K2NiCrF7 (Imma)

The starting structure is that of Na2CoNiF7 (Imma), with Co replaced by Cr, and Na replaced by K.

Method
VASP relaxed the atoms and the lattice in PBE+U, with PBE PAW potentials (F, K_sv, Cr_pv, Ni_pv), a 520 eV cutoff, Gaussian smearing of 0.05 eV, U = 3.7 eV on Cr d, U = 6.2 eV on Ni d and 4×4×4 k-points along the computed cell's own vectors. r2SCAN was run once at that geometry, with no U, from the same starting spins. Its potential for Cr has the 3p shell in the core. The spins are collinear and spin–orbit coupling is left out, so no moment has an orbital part. An atom's moment is the part within a sphere round it, so the atoms' moments needn't add up to the cell's. In a test, such moments on V to Ni lay typically 0.2 to 0.4 μB from measured ordered moments. In a test, a search of spin orders like the one below ended with antiparallel spins for three in four known antiferromagnets, and with parallel ones for seven in eight ferromagnets.

Computing times, on virtual CPUs of a shared server
Method | k-points | Work | Runs | Total CPU time
PBE+U (VASP) | 4×4×4 | 1 cell of 22 atoms, relaxed | 4 | 4.6 h
r2SCAN (VASP) | 4×4×4 | 1 cell of 22 atoms, fixed geometry | 1 | 2.2 h
A total includes any relaxation, mostly from another method's geometry, and further runs for band edges, spin states, other properties or references, whose cells and meshes can differ.

The PBE+U formation energy is against the pure elements, each relaxed by the same method but with no U on Cr or Ni. It includes the fitted corrections of Wang et al. (2021) that the Materials Project uses: −0.462 eV for each F, −1.999 eV for each Cr and −2.541 eV for each Ni. In a test on known compounds, such values lay typically 0.05 eV per atom from measured enthalpies, and over 0.18 in one case of ten. It doesn't show whether the crystal is stable against other compounds.

Structure
The crystal is orthorhombic, Imma (No. 74), with a = 7.598 Å, b = 10.758 Å, c = 8.021 Å. These and the sites are of the conventional cell, and the computed one has 22 atoms.

Element | Site | Position | Spin moment in PBE+U (μB) | Spin moment in r2SCAN (μB)
F | 8h | 0, 0.0889, 0.2897 | 0.02 | 0.03
F | 16j | 0.1993, 0.1235, 0.5834 | 0.02 | 0.04
F | 4e | 0, 3/4, 0.1698 | −0.01 | 0.00
K | 4a | 0, 0, 0 | 0.00 | 0.00
K | 4c | 1/4, 1/4, 1/4 | 0.00 | 0.00
Cr | 4d | 1/4, 1/4, 3/4 | 2.93 | 2.90
Ni | 4b | 0, 0, 1/2 | 1.84 | 1.77

Results
Property | Method and value
Net spin moment of the 22-atom cell | PBE+U gives 10.00 μB, r2SCAN gives 10.00 μB
Formation energy | PBE+U gives −2.896 eV/atom
Volume | PBE+U gives 14.90 Å³ per atom

In PBE+U the state given has parallel spins, and a gap at the computed k-points. Its spins started with sizes of 4 μB on Cr and 3 μB on Ni. The crystal was first relaxed from a start with parallel spins, and two other patterns of signs were then tried at that geometry. The first state is the one given. The nearest other had antiparallel spins that don't cancel, with a net moment of 6.00 μB for this cell, and lay 3 meV per atom of Cr or Ni above it. So small a difference leaves the true order open. The relaxation kept the symmetry of the atoms and their starting spins. Any distortions of under 0.02 Å were then averaged out.